Relaxed structures: Ga2Al3BAs6

Shear strain was applied to Ga2Al3BAs6 between [11-20] and [1-100]. The strain is the decrease of the right angle between them, in hundredths of a radian. Indices refer to the conventional cell of the ordered crystal (P3m1). Only the atoms relaxed in the strained cells.

Ga2Al3BAs6 (P3m1), relaxed in PBE (GPAW):
{"group": "P3m1", "cell": {"a": 3.953, "c": 19.666}, "sites": [["Al", "1b", "1/3", "2/3", 0.9943], ["Al", "1c", "2/3", "1/3", 0.5104], ["Al", "1c", "2/3", "1/3", 0.8234], ["As", "1b", "1/3", "2/3", 0.1206], ["As", "1b", "1/3", "2/3", 0.4657], ["As", "1b", "1/3", "2/3", 0.7782], ["As", "1c", "2/3", "1/3", 0.2933], ["As", "1c", "2/3", "1/3", 0.6377], ["As", "1c", "2/3", "1/3", 0.9495], ["B", "1b", "1/3", "2/3", 0.6708], ["Ga", "1b", "1/3", "2/3", 0.3393], ["Ga", "1c", "2/3", "1/3", 0.1667]]}

Ga2Al3BAs6 (P3m1), relaxed in r2SCAN (GPAW):
{"group": "P3m1", "cell": {"a": 3.91, "c": 19.465}, "sites": [["Al", "1b", "1/3", "2/3", 0.9955], ["Al", "1c", "2/3", "1/3", 0.5089], ["Al", "1c", "2/3", "1/3", 0.8243], ["As", "1b", "1/3", "2/3", 0.1218], ["As", "1b", "1/3", "2/3", 0.4643], ["As", "1b", "1/3", "2/3", 0.7787], ["As", "1c", "2/3", "1/3", 0.2933], ["As", "1c", "2/3", "1/3", 0.6364], ["As", "1c", "2/3", "1/3", 0.9504], ["B", "1b", "1/3", "2/3", 0.671], ["Ga", "1b", "1/3", "2/3", 0.3382], ["Ga", "1c", "2/3", "1/3", 0.1672]]}

Ga2Al3BAs6 (P3m1), +0.75% shear strain between [11-20] and [1-100], relaxed in PBE (GPAW):
12
Lattice="1.9892 3.4305 0 1.9635 -3.4157 0 0 0 -19.6658" pbc="T T T"
Al 1.973 -1.133 -19.554
As 1.988 1.149 -18.674
Al 1.986 1.148 -16.193
As 1.971 -1.134 -15.304
B 1.975 -1.133 -13.192
As 1.979 1.149 -12.54
Al 1.979 1.148 -10.037
As 1.963 -1.134 -9.158
Ga 1.966 -1.134 -6.671
As 1.984 1.148 -5.769
Ga 1.985 1.149 -3.279
As 1.968 -1.133 -2.373

Ga2Al3BAs6 (P3m1), +1.5% shear strain between [11-20] and [1-100], relaxed in PBE (GPAW):
12
Lattice="2.002 3.4379 0 1.9507 -3.4083 0 0 0 -19.6658" pbc="T T T"
Al 1.971 -1.126 -19.554
As 2.002 1.156 -18.674
Al 1.994 1.155 -16.193
As 1.964 -1.127 -15.304
B 1.976 -1.125 -13.191
As 1.983 1.157 -12.54
Al 1.979 1.155 -10.037
As 1.948 -1.127 -9.158
Ga 1.961 -1.127 -6.672
As 1.994 1.155 -5.769
Ga 1.988 1.156 -3.279
As 1.957 -1.126 -2.373

Ga2Al3BAs6 (P3m1), +2.25% shear strain between [11-20] and [1-100], relaxed in PBE (GPAW):
12
Lattice="2.0149 3.4454 0 1.9378 -3.4009 0 0 0 -19.6658" pbc="T T T"
Al 1.97 -1.118 -19.554
As 2.016 1.163 -18.674
Al 2.002 1.163 -16.193
As 1.957 -1.119 -15.304
B 1.977 -1.116 -13.192
As 1.987 1.164 -12.54
Al 1.979 1.162 -10.037
As 1.933 -1.12 -9.158
Ga 1.955 -1.12 -6.672
As 2.003 1.162 -5.769
Ga 1.991 1.164 -3.279
As 1.946 -1.118 -2.373

Ga2Al3BAs6 (P3m1), +2.25% shear strain between [11-20] and [1-100], relaxed in r2SCAN (GPAW):
12
Lattice="1.993 3.408 0 1.9168 -3.364 0 0 0 -19.4651" pbc="T T T"
Al 1.951 -1.106 -19.377
As 1.996 1.151 -18.499
Al 1.982 1.151 -16.045
As 1.938 -1.106 -15.158
B 1.959 -1.104 -13.06
As 1.964 1.15 -12.389
Al 1.953 1.15 -9.906
As 1.91 -1.107 -9.038
Ga 1.938 -1.107 -6.584
As 1.981 1.15 -5.709
Ga 1.965 1.151 -3.255
As 1.922 -1.106 -2.37
